Relaxed structures: HgSe

Biaxial strain was applied to HgSe in the (001) plane. Positive strain is tensile. The atoms and the rest of the lattice relaxed, so that the only stress is the imposed one.

HgSe (F-43m), relaxed in vdW-DF-cx (Quantum ESPRESSO):
{"group": "F-43m", "cell": {"a": 6.166}, "sites": [["Hg", "4a", 0, 0, 0], ["Se", "4d", 0.25, 0.25, 0.75]]}

HgSe (F-43m), +1.5% biaxial strain in the (001) plane, relaxed in PBEsol (our DFT code):
{"group": "I-4m2", "cell": {"a": 4.402, "c": 5.991}, "sites": [["Hg", "2a", 0, 0, 0], ["Se", "2d", 0, 0.5, 0.75]]}

HgSe (F-43m), +3% biaxial strain in the (001) plane, relaxed in PBEsol (our DFT code):
{"group": "I-4m2", "cell": {"a": 4.467, "c": 5.847}, "sites": [["Hg", "2a", 0, 0, 0], ["Se", "2c", 0, 0.5, 0.25]]}

HgSe (F-43m), +3% biaxial strain in the (001) plane, relaxed in r2SCAN (VASP):
{"group": "I-4m2", "cell": {"a": 4.51, "c": 5.902}, "sites": [["Hg", "2a", 0, 0, 0], ["Se", "2d", 0, 0.5, 0.75]]}

HgSe (F-43m), +4.5% biaxial strain in the (001) plane, relaxed in PBEsol (our DFT code):
{"group": "I-4m2", "cell": {"a": 4.532, "c": 5.699}, "sites": [["Hg", "2a", 0, 0, 0], ["Se", "2c", 0, 0.5, 0.25]]}

HgSe (F-43m), +4.5% biaxial strain in the (001) plane, relaxed in vdW-DF-cx (Quantum ESPRESSO):
{"group": "I-4m2", "cell": {"a": 4.556, "c": 5.705}, "sites": [["Hg", "2a", 0, 0, 0], ["Se", "2c", 0, 0.5, 0.25]]}

HgSe (F-43m), +4.5% biaxial strain in the (001) plane, relaxed in r2SCAN (VASP):
{"group": "I-4m2", "cell": {"a": 4.576, "c": 5.75}, "sites": [["Hg", "2a", 0, 0, 0], ["Se", "2c", 0, 0.5, 0.25]]}

HgSe (F-43m), +4.5% biaxial strain in the (001) plane, other dimensions held, relaxed in PBEsol (our DFT code):
{"group": "I-4m2", "cell": {"a": 4.532, "c": 6.133}, "sites": [["Hg", "2a", 0, 0, 0], ["Se", "2c", 0, 0.5, 0.25]]}

HgSe (F-43m), +4.5% biaxial strain in the (001) plane, other dimensions held, relaxed in r2SCAN (VASP):
{"group": "I-4m2", "cell": {"a": 4.576, "c": 6.193}, "sites": [["Hg", "2a", 0, 0, 0], ["Se", "2c", 0, 0.5, 0.25]]}
